Relaxed structures: In4Ga2P3As3

One point defect at a time was put into In4Ga2P3As3: As vacancy (next to 4 In); As-on-In antisite (site 1 of 2); In vacancy (site 2 of 2). The perfect cell has 24 atoms. Its lattice was held, and the atoms relaxed.

A neutral As vacancy (next to 4 In) in In4Ga2P3As3 (P-4m2), 24-atom cell, relaxed in r2SCAN (VASP):
23
Lattice="4.134 4.134 0 -4.134 4.134 0 0 -4.134 17.6442" pbc="T T T"
In -2.067 4.091 1.434
In 2.067 4.177 1.434
As 2.067 2.067 3.014
As -2.067 2.067 3.081
In 0.027 2.067 4.659
In -0.027 6.201 4.659
P 0 0 6.181
P 0 4.134 6.181
Ga -2.067 4.117 7.469
Ga 2.067 4.151 7.469
As 2.067 2.067 8.836
As -2.067 2.067 8.889
Ga -0.04 -2.067 10.258
Ga 0.04 2.067 10.258
P 0 0 11.546
P 0 4.134 11.546
In 2.067 -0.203 13.076
In -2.067 0.203 13.076
As 2.067 2.067 14.551
In 0.18 -2.067 16.039
In -0.18 2.067 16.039
P 0 0 17.56
P 0 4.134 17.56

A neutral As vacancy (next to 4 In) in In4Ga2P3As3 (P-4m2), 24-atom cell, relaxed in PBEsol (VASP):
23
Lattice="4.1227 4.1227 0 -4.1227 4.1227 0 0 -4.1227 17.5694" pbc="T T T"
In -2.061 4.066 1.402
In 2.061 4.179 1.402
As 2.061 2.061 2.971
As -2.061 2.061 3.065
In 0.037 2.061 4.631
In -0.037 6.184 4.631
P 0 0 6.152
P 0 4.123 6.152
Ga -2.061 4.098 7.44
Ga 2.061 4.148 7.44
As 2.061 2.061 8.804
As -2.061 2.061 8.877
Ga -0.048 -2.061 10.242
Ga 0.048 2.061 10.242
P 0 0 11.528
P 0 4.123 11.528
In 2.061 -0.206 13.055
In -2.061 0.206 13.055
As 2.061 2.061 14.497
In 0.195 -2.061 15.938
In -0.195 2.061 15.938
P 0 0 17.457
P 0 4.123 17.457

A neutral As-on-In antisite (site 1 of 2) in In4Ga2P3As3 (P-4m2), 24-atom cell, relaxed in r2SCAN (VASP):
24
Lattice="4.134 4.134 0 -4.134 4.134 0 0 -4.134 17.6442" pbc="T T T"
P -4.132 4.134 -0.002
P -0.002 4.134 -0.002
As -2.067 4.134 1.474
In 2.067 4.134 1.491
As 2.067 2.043 3.081
As -2.067 2.091 3.081
In 0 2.067 4.685
In 0 6.201 4.685
P -0.001 0 6.187
P 0.001 4.134 6.187
Ga -2.067 4.134 7.458
Ga 2.067 4.134 7.455
As -2.067 2.067 8.824
As 2.067 2.067 8.824
Ga 0 -2.067 10.197
Ga 0 2.067 10.197
P 0.001 0 11.464
P -0.001 4.134 11.464
In -2.067 0 12.964
In 2.067 0 12.968
As -2.067 2.067 14.555
As 2.067 2.067 14.555
In 0 -2.067 16.146
In 0 2.067 16.146

A neutral As-on-In antisite (site 1 of 2) in In4Ga2P3As3 (P-4m2), 24-atom cell, relaxed in PBEsol (VASP):
24
Lattice="4.1227 4.1227 0 -4.1227 4.1227 0 0 -4.1227 17.5694" pbc="T T T"
P -4.115 4.123 0.003
P -0.007 4.123 0.003
As -2.061 4.123 1.462
In 2.061 4.123 1.483
As 2.061 2.031 3.061
As -2.061 2.092 3.061
In 0 2.061 4.664
In 0 6.184 4.664
P -0.002 0 6.156
P 0.002 4.123 6.156
Ga -2.061 4.123 7.421
Ga 2.061 4.123 7.418
As -2.061 2.061 8.786
As 2.061 2.062 8.786
Ga 0 -2.061 10.159
Ga 0 2.061 10.159
P 0 0 11.419
P 0 4.123 11.419
In -2.061 0 12.91
In 2.061 0 12.912
As -2.061 2.063 14.497
As 2.061 2.06 14.497
In 0 -2.061 16.083
In 0 2.061 16.083

A neutral In vacancy (site 2 of 2) in In4Ga2P3As3 (P-4m2), 24-atom cell, relaxed in r2SCAN (VASP):
23
Lattice="4.134 4.134 0 -4.134 4.134 0 0 -4.134 17.6442" pbc="T T T"
P -0.238 4.039 0.055
P 3.896 4.227 0.055
In -2.339 3.96 1.592
In 1.795 4.307 1.592
As 2.525 2.066 2.965
As 0.878 6.2 3.427
In 0.851 2.066 5.069
P 0.181 -0.155 5.996
P 0.181 4.288 5.996
Ga -1.891 4.073 7.308
Ga 2.243 4.194 7.308
As 2.169 2.066 8.706
As -1.956 2.066 8.777
Ga 0.066 -2.068 10.124
Ga 0.1 2.066 10.137
P 0.034 -0.008 11.431
P 0.034 4.141 11.431
In -2.051 -0.013 12.954
In 2.083 0.011 12.954
As -2.127 2.066 14.55
As 1.912 2.066 14.587
In -0.102 -2.068 16.092
In -0.165 2.066 16.274

A neutral In vacancy (site 2 of 2) in In4Ga2P3As3 (P-4m2), 24-atom cell, relaxed in PBEsol (VASP):
23
Lattice="4.1227 4.1227 0 -4.1227 4.1227 0 0 -4.1227 17.5694" pbc="T T T"
P -0.217 4.032 0.101
P 3.906 4.212 0.101
In -2.313 3.888 1.645
In 1.81 4.356 1.645
As 2.494 2.061 2.961
As 0.799 6.183 3.601
In 0.814 2.061 5.034
P 0.175 -0.199 5.883
P 0.175 4.32 5.883
Ga -1.89 4.071 7.219
Ga 2.233 4.173 7.219
As 2.153 2.061 8.621
As -1.946 2.061 8.686
Ga 0.066 -2.062 10.047
Ga 0.097 2.061 10.073
P 0.038 -0.011 11.365
P 0.038 4.132 11.365
In -2.04 -0.02 12.896
In 2.082 0.018 12.896
As -2.105 2.061 14.492
As 1.922 2.061 14.548
In -0.074 -2.062 16.058
In -0.16 2.061 16.238
